Relaxed structures: MgCdSSe

In MgCdSSe, a fraction x of the Se atoms was replaced by Te. Every composition used one cell of 8 atoms with 2 of these sites, and the atoms and the lattice relaxed.

MgCdSSe (Pmc21), relaxed in r2SCAN (VASP):
{"group": "Pmc2_1", "cell": {"a": 4.199, "b": 7.223, "c": 6.774}, "sites": [["Cd", "2a", 0, 0.3235, 0.991], ["Mg", "2b", 0.5, 0.1566, 0.5078], ["S", "2b", 0.5, 0.1557, 0.869], ["Se", "2a", 0, 0.3236, 0.384]]}

MgCdSSe (Pmc21), relaxed in PBEsol (VASP):
{"group": "Pmc2_1", "cell": {"a": 4.179, "b": 7.182, "c": 6.751}, "sites": [["Cd", "2a", 0, 0.3232, 0.991], ["Mg", "2b", 0.5, 0.157, 0.5082], ["S", "2b", 0.5, 0.1575, 0.8705], ["Se", "2a", 0, 0.3253, 0.382]]}

Mg2Cd2S2TeSe (Pm), relaxed in r2SCAN (VASP):
{"group": "Pm", "cell": {"a": 6.909, "b": 4.283, "c": 7.36, "beta": 90.16}, "sites": [["Cd", "1a", 0.0304, 0, 0.6737], ["Cd", "1a", 0.5009, 0, 0.3103], ["Mg", "1b", 0.4809, 0.5, 0.8615], ["Mg", "1b", 0.9877, 0.5, 0.1564], ["S", "1b", 0.1292, 0.5, 0.8488], ["S", "1b", 0.6309, 0.5, 0.1593], ["Se", "1a", 0.1143, 0, 0.3177], ["Te", "1a", 0.6223, 0, 0.6722]]}

Mg2Cd2S2TeSe (Pm), relaxed in PBEsol (VASP):
{"group": "Pm", "cell": {"a": 6.888, "b": 4.254, "c": 7.313, "beta": 90.09}, "sites": [["Cd", "1a", 0.0298, 0, 0.6737], ["Cd", "1a", 0.501, 0, 0.3104], ["Mg", "1b", 0.48, 0.5, 0.8614], ["Mg", "1b", 0.9874, 0.5, 0.1568], ["S", "1b", 0.1275, 0.5, 0.8465], ["S", "1b", 0.6299, 0.5, 0.1611], ["Se", "1a", 0.1167, 0, 0.3194], ["Te", "1a", 0.6243, 0, 0.6707]]}

MgCdSTe (Pmc21), relaxed in r2SCAN (VASP):
{"group": "Pmc2_1", "cell": {"a": 4.375, "b": 7.473, "c": 7.051}, "sites": [["Cd", "2a", 0, 0.3139, 0.978], ["Mg", "2b", 0.5, 0.138, 0.5238], ["S", "2b", 0.5, 0.1555, 0.8705], ["Te", "2a", 0, 0.3204, 0.3794]]}

MgCdSTe (Pmc21), relaxed in PBEsol (VASP):
{"group": "Pmc2_1", "cell": {"a": 4.337, "b": 7.421, "c": 7.031}, "sites": [["Cd", "2a", 0, 0.3143, 0.9782], ["Mg", "2b", 0.5, 0.138, 0.5247], ["S", "2b", 0.5, 0.1576, 0.8718], ["Te", "2a", 0, 0.3217, 0.377]]}
